Relaxed structures: CuInO2

In CuInO2, one Cu atom in 8 was replaced by Mg, Pd or Cd. All runs used one cell of 32 atoms, in which the atoms and the lattice relaxed.

Mg substituting for Cu in CuInO2 (P63/mmc), 1 in 8, relaxed in PBEsol (VASP):
{"group": "P-6m2", "cell": {"a": 6.636, "c": 11.652}, "sites": [["Cu", "1c", "1/3", "2/3", 0], ["Cu", "3j", 0.3429, 0.1715, 0], ["Cu", "3k", 0.008, 0.504, 0.5], ["In", "2i", "2/3", "1/3", 0.2518], ["In", "6n", 0.167, 0.3339, 0.2452], ["Mg", "1b", 0, 0, 0.5], ["O", "2g", 0, 0, 0.3387], ["O", "2h", "1/3", "2/3", 0.1564], ["O", "6n", 0.0027, 0.5014, 0.3433], ["O", "6n", 0.3368, 0.1684, 0.1572]]}

Pd substituting for Cu in CuInO2 (P63/mmc), 1 in 8, spin-polarized, relaxed in PBEsol (VASP):
{"group": "P-6m2", "cell": {"a": 6.596, "c": 11.665}, "sites": [["Cu", "1c", "1/3", "2/3", 0], ["Cu", "3j", 0.3508, 0.1754, 0], ["Cu", "3k", 0.0092, 0.5046, 0.5], ["In", "2i", "2/3", "1/3", 0.2532], ["In", "6n", 0.1671, 0.3342, 0.2462], ["O", "2g", 0, 0, 0.3298], ["O", "2h", "1/3", "2/3", 0.1562], ["O", "6n", 0.0035, 0.5017, 0.3425], ["O", "6n", 0.3397, 0.1699, 0.1565], ["Pd", "1b", 0, 0, 0.5]]}

Cd substituting for Cu in CuInO2 (P63/mmc), 1 in 8, relaxed in PBEsol (VASP):
{"group": "Amm2", "cell": {"a": 11.687, "b": 6.63, "c": 11.512}, "sites": [["Cd", "2a", 0, 0, 0.7669], ["Cu", "2a", 0, 0, 0.3259], ["Cu", "2b", 0.5, 0, 0.1676], ["Cu", "2b", 0.5, 0, 0.6571], ["Cu", "4d", 0, 0.2392, 0.0911], ["Cu", "4e", 0.5, 0.2346, 0.4265], ["In", "4c", 0.2457, 0, 0.5025], ["In", "4c", 0.2544, 0, 0.003], ["In", "8f", 0.2578, 0.2492, 0.2532], ["O", "4c", 0.1572, 0, 0.3332], ["O", "4c", 0.1684, 0, 0.8362], ["O", "4c", 0.3434, 0, 0.6651], ["O", "4c", 0.3442, 0, 0.1687], ["O", "8f", 0.1568, 0.2465, 0.0878], ["O", "8f", 0.3433, 0.2448, 0.4221]]}
